Relaxed structures: CsNaC2

One point defect at a time was put into CsNaC2: C vacancy (5-fold site); Na vacancy; H interstitial. The perfect cell has 32 atoms. Its lattice was held, and the atoms relaxed.

A neutral Na vacancy in CsNaC2 (Pbcm), 32-atom cell, spin-polarized, relaxed in r2SCAN:
{"group": "C2", "cell": {"a": 13.034, "b": 16.636, "c": 9.496, "beta": 133.34}, "sites": [["C", "4c", 0.0207, 0.9414, 0.2984], ["C", "4c", 0.0256, 0.4399, 0.2958], ["C", "4c", 0.0328, 0.0066, 0.7917], ["C", "4c", 0.0354, 0.5, 0.8139], ["C", "4c", 0.2205, 0.7489, 0.6888], ["C", "4c", 0.2209, 0.2453, 0.6748], ["C", "4c", 0.2323, 0.3126, 0.2132], ["C", "4c", 0.2426, 0.3029, 0.7781], ["Cs", "4c", 0.0219, 0.2061, 0.7939], ["Cs", "4c", 0.024, 0.7055, 0.7974], ["Cs", "4c", 0.2325, 0.0482, 0.7069], ["Cs", "4c", 0.2491, 0.0391, 0.2686], ["Na", "2a", 0, 0.3955, 0], ["Na", "2b", 0, 0.3593, 0.5], ["Na", "2b", 0, 0.8569, 0.5], ["Na", "4c", 0.2415, 0.8955, 0.9942], ["Na", "4c", 0.2437, 0.855, 0.4884]]}

A neutral Na vacancy in CsNaC2 (Pbcm), 32-atom cell, spin-polarized, relaxed in PBEsol:
{"group": "C2", "cell": {"a": 12.891, "b": 16.481, "c": 9.39, "beta": 133.34}, "sites": [["C", "4c", 0.0211, 0.9445, 0.3], ["C", "4c", 0.028, 0.4418, 0.2992], ["C", "4c", 0.0342, 0.0098, 0.7955], ["C", "4c", 0.0368, 0.5018, 0.8151], ["C", "4c", 0.2192, 0.7466, 0.6875], ["C", "4c", 0.2237, 0.2422, 0.6746], ["C", "4c", 0.2315, 0.3111, 0.2119], ["C", "4c", 0.2416, 0.2991, 0.7796], ["Cs", "4c", 0.02, 0.2063, 0.7912], ["Cs", "4c", 0.0242, 0.703, 0.7957], ["Cs", "4c", 0.2328, 0.0485, 0.7086], ["Cs", "4c", 0.2484, 0.0414, 0.2678], ["Na", "2a", 0, 0.3954, 0], ["Na", "2b", 0, 0.3597, 0.5], ["Na", "2b", 0, 0.8575, 0.5], ["Na", "4c", 0.2405, 0.8947, 0.9946], ["Na", "4c", 0.2416, 0.8555, 0.4849]]}

A neutral Na vacancy in CsNaC2 (Pbcm), 32-atom cell, spin-polarized, relaxed in r2SCAN+D3(BJ):
{"group": "C2", "cell": {"a": 12.931, "b": 16.516, "c": 9.423, "beta": 133.32}, "sites": [["C", "4c", 0.0209, 0.9412, 0.2977], ["C", "4c", 0.0249, 0.4399, 0.2951], ["C", "4c", 0.0333, 0.0068, 0.7931], ["C", "4c", 0.0358, 0.5008, 0.8143], ["C", "4c", 0.2196, 0.2448, 0.6738], ["C", "4c", 0.22, 0.7484, 0.6881], ["C", "4c", 0.232, 0.3125, 0.2129], ["C", "4c", 0.2444, 0.3032, 0.7787], ["Cs", "4c", 0.0228, 0.2055, 0.7953], ["Cs", "4c", 0.0243, 0.7051, 0.7987], ["Cs", "4c", 0.2323, 0.0485, 0.7061], ["Cs", "4c", 0.2497, 0.54, 0.7296], ["Na", "2a", 0, 0.3957, 0], ["Na", "2b", 0, 0.3589, 0.5], ["Na", "2b", 0, 0.8564, 0.5], ["Na", "4c", 0.2414, 0.8958, 0.9946], ["Na", "4c", 0.2439, 0.8548, 0.4884]]}

A neutral H interstitial in CsNaC2 (Pbcm), 32-atom cell, spin-polarized, relaxed in r2SCAN:
33
Lattice="0 6.9059 -6.5171 0 -6.9059 -6.5171 -8.3182 0 6.5171" pbc="T T T"
Cs -1.233 0.358 -11.332
Cs -1.494 -3.66 -8.048
C -2.079 -0.325 -8.048
C -3.13 0.365 -8.048
Cs -1.251 3.197 -8.048
Na -3.805 -1.656 -6.392
Na -4.475 1.76 -6.376
C -3.081 -3.688 -4.771
C -2.054 -2.963 -4.771
C -5.231 -0.247 -4.81
Cs -1.233 0.358 -4.763
C -6.232 0.514 -4.762
C -3.081 3.218 -4.807
C -2.054 3.943 -4.807
Na -4.475 -5.145 -3.202
Na -3.844 -1.683 -3.171
Na -4.481 1.755 -3.175
Na -3.805 5.25 -3.187
H -7.188 -4.58 -1.531
C -6.345 -3.929 -1.531
C -5.36 -3.126 -1.531
C -2.063 -0.4 -1.531
Cs -6.989 -0.22 -1.531
C -3.118 0.285 -1.531
C -6.189 3.092 -1.531
C -5.116 3.747 -1.531
Na -3.844 -1.683 0.11
Na -4.481 1.755 0.114
Cs -6.977 -3.111 1.72
C -5.231 -0.247 1.749
C -6.232 0.514 1.701
Cs -6.977 3.795 1.736
Cs -6.979 -0.424 4.987

A neutral H interstitial in CsNaC2 (Pbcm), 32-atom cell, spin-polarized, relaxed in PBEsol (doubtful):
33
Lattice="0 6.8292 -6.4453 0 -6.8292 -6.4453 -8.2404 0 6.4453" pbc="T T T"
Cs -1.183 0.331 -11.202
Cs -1.462 -3.583 -7.959
C -2.018 -0.339 -7.959
C -3.071 0.361 -7.959
Cs -1.215 3.172 -7.959
Na -3.798 -1.641 -6.314
Na -4.412 1.72 -6.299
C -5.268 -0.27 -4.753
C -6.219 0.569 -4.761
C -3.022 3.169 -4.768
C -3.022 -3.66 -4.705
C -2.001 -2.914 -4.729
Cs -1.183 0.331 -4.715
C -2.001 3.915 -4.743
Na -4.412 -5.11 -3.174
Na -3.798 5.188 -3.158
Na -3.815 -1.643 -3.141
Na -4.439 1.734 -3.147
H -7.09 -4.597 -1.514
C -6.273 -3.895 -1.514
C -5.34 -3.039 -1.514
C -1.992 -0.397 -1.514
Cs -6.924 -0.174 -1.514
C -3.044 0.306 -1.514
C -6.174 3.026 -1.514
C -5.107 3.707 -1.514
Na -3.815 -1.643 0.114
Na -4.439 1.734 0.12
Cs -6.939 -3.089 1.708
C -5.268 -0.27 1.726
C -6.219 0.569 1.734
Cs -6.939 3.74 1.71
Cs -6.915 -0.454 4.932

A neutral H interstitial in CsNaC2 (Pbcm), 32-atom cell, spin-polarized, relaxed in r2SCAN+D3(BJ):
33
Lattice="0 6.8552 -6.4657 0 -6.8552 -6.4657 -8.258 0 6.4657" pbc="T T T"
Cs -1.218 0.361 -11.244
Cs -1.471 -3.633 -7.984
C -2.054 -0.327 -7.984
C -3.102 0.365 -7.984
Cs -1.23 3.168 -7.984
Na -3.774 -1.642 -6.341
Na -4.448 1.752 -6.329
C -5.197 -0.244 -4.773
C -3.054 3.195 -4.77
C -2.029 3.922 -4.77
C -3.054 -3.66 -4.733
C -2.029 -2.933 -4.733
Cs -1.218 0.361 -4.724
C -6.197 0.517 -4.73
Na -4.448 -5.103 -3.174
Na -4.449 1.742 -3.151
Na -3.774 5.213 -3.161
Na -3.815 -1.671 -3.144
H -7.141 -4.569 -1.518
C -6.306 -3.911 -1.518
C -5.327 -3.101 -1.518
C -2.038 -0.402 -1.518
Cs -6.948 -0.225 -1.518
C -3.09 0.286 -1.518
C -6.149 3.061 -1.518
C -5.079 3.72 -1.518
Na -3.815 -1.671 0.107
Na -4.449 1.742 0.114
Cs -6.936 -3.082 1.704
C -5.197 -0.244 1.736
C -6.197 0.517 1.693
Cs -6.936 3.773 1.725
Cs -6.938 -0.434 4.947
